Relaxed structures: Co2Sb3

Films of Co2Sb3 were cut with (11-20) or (10-11) faces. Each has the bulk's composition, and bare surfaces. The in-plane lattice was held at the bulk's, and all atoms relaxed.

The (11-20) surface of Co2Sb3 (R-3c), 9.6 Å film, relaxed in r2SCAN:
30
Lattice="6.4412 -0.011 0 -0.0676 9.1384 0 0 0 21.6178" pbc="T T F"
Sb 0.843 5.282 6.546
Sb 5.496 8.414 6.546
Sb 3.204 2.279 6.638
Co 5.307 1.498 7.642
Co 1.101 3.06 7.642
Co 5.341 6.214 7.801
Co 0.999 7.482 7.801
Sb 1.174 0.706 8.528
Sb 5.234 3.852 8.528
Sb 3.17 6.848 8.606
Sb 4.28 0.715 9.713
Sb 2.127 3.843 9.713
Sb -0.051 6.854 9.924
Co 2.118 1.539 10.801
Co 4.29 3.019 10.801
Co 2.084 6.108 10.817
Co 4.256 7.589 10.817
Sb -0.017 2.285 11.694
Sb 4.246 5.284 11.905
Sb 2.094 8.412 11.905
Sb 3.204 2.279 13.011
Sb 1.14 5.275 13.09
Sb 5.2 8.421 13.09
Co 5.375 1.645 13.817
Co 1.033 2.913 13.817
Co 5.273 6.068 13.976
Co 1.067 7.629 13.976
Sb 3.17 6.848 14.98
Sb 0.877 0.713 15.072
Sb 5.53 3.845 15.072

The (11-20) surface of Co2Sb3 (R-3c), 9.6 Å film, relaxed in PBEsol:
30
Lattice="6.4015 0.0001 0 -0.0516 9.0712 0 0 0 21.6178" pbc="T T F"
Sb 0.868 5.245 6.577
Sb 5.456 8.362 6.577
Sb 3.188 2.268 6.685
Co 5.298 1.51 7.651
Co 1.078 3.026 7.651
Co 5.323 6.175 7.815
Co 1.002 7.432 7.815
Sb 1.167 0.697 8.572
Sb 5.209 3.838 8.572
Sb 3.162 6.803 8.618
Sb 4.26 0.71 9.706
Sb 2.116 3.826 9.706
Sb -0.039 6.803 9.94
Co 2.117 1.536 10.802
Co 4.259 3 10.802
Co 2.091 6.071 10.816
Co 4.233 7.536 10.816
Sb -0.013 2.268 11.678
Sb 4.234 5.245 11.912
Sb 2.09 8.362 11.912
Sb 3.188 2.268 13
Sb 1.141 5.233 13.046
Sb 5.183 8.374 13.046
Co 5.348 1.64 13.803
Co 1.027 2.896 13.803
Co 5.272 6.046 13.967
Co 1.052 7.561 13.967
Sb 3.162 6.803 14.933
Sb 0.894 0.709 15.041
Sb 5.482 3.827 15.041

The (10-11) surface of Co2Sb3 (R-3c), 10.5 Å film, relaxed in r2SCAN:
20
Lattice="6.4412 0.009 0 -3.1868 5.5976 0 0 0 22.5358" pbc="T T F"
Sb 0.093 5.035 6.567
Co 5.353 0.587 7.102
Sb 1.02 1.912 7.329
Co -2.046 5.003 7.781
Sb 4.211 2.518 8.054
Sb 2.172 4.952 9.152
Co 2.122 2.48 9.571
Sb -1.05 5.576 9.934
Co 4.288 1.284 10.386
Sb -0.033 2.499 10.763
Sb 3.235 3.138 11.773
Co -1.085 4.353 12.15
Sb 4.252 0.061 12.602
Co 1.08 3.156 12.964
Sb 1.031 0.685 13.384
Sb -1.009 3.119 14.482
Co 5.248 0.633 14.755
Sb 2.182 3.724 15.207
Co -2.15 5.05 15.434
Sb 3.11 0.602 15.968

The (10-11) surface of Co2Sb3 (R-3c), 10.5 Å film, relaxed in PBEsol:
20
Lattice="6.4015 -0.0001 0 -3.175 5.5587 0 0 0 22.5358" pbc="T T F"
Sb 0.087 4.961 6.642
Co 5.326 0.567 7.14
Sb 0.994 1.932 7.378
Co -2.07 4.979 7.794
Sb 4.162 2.497 8.051
Sb 2.157 4.909 9.199
Co 2.114 2.454 9.598
Sb -1.053 5.521 9.942
Co 4.251 1.277 10.383
Sb -0.04 2.477 10.751
Sb 3.215 3.112 11.785
Co -1.076 4.312 12.153
Sb 4.228 0.068 12.594
Co 1.06 3.135 12.938
Sb 1.018 0.68 13.337
Sb -0.987 3.092 14.484
Co 5.245 0.61 14.742
Sb 2.181 3.656 15.158
Co -2.151 5.022 15.395
Sb 3.088 0.628 15.893
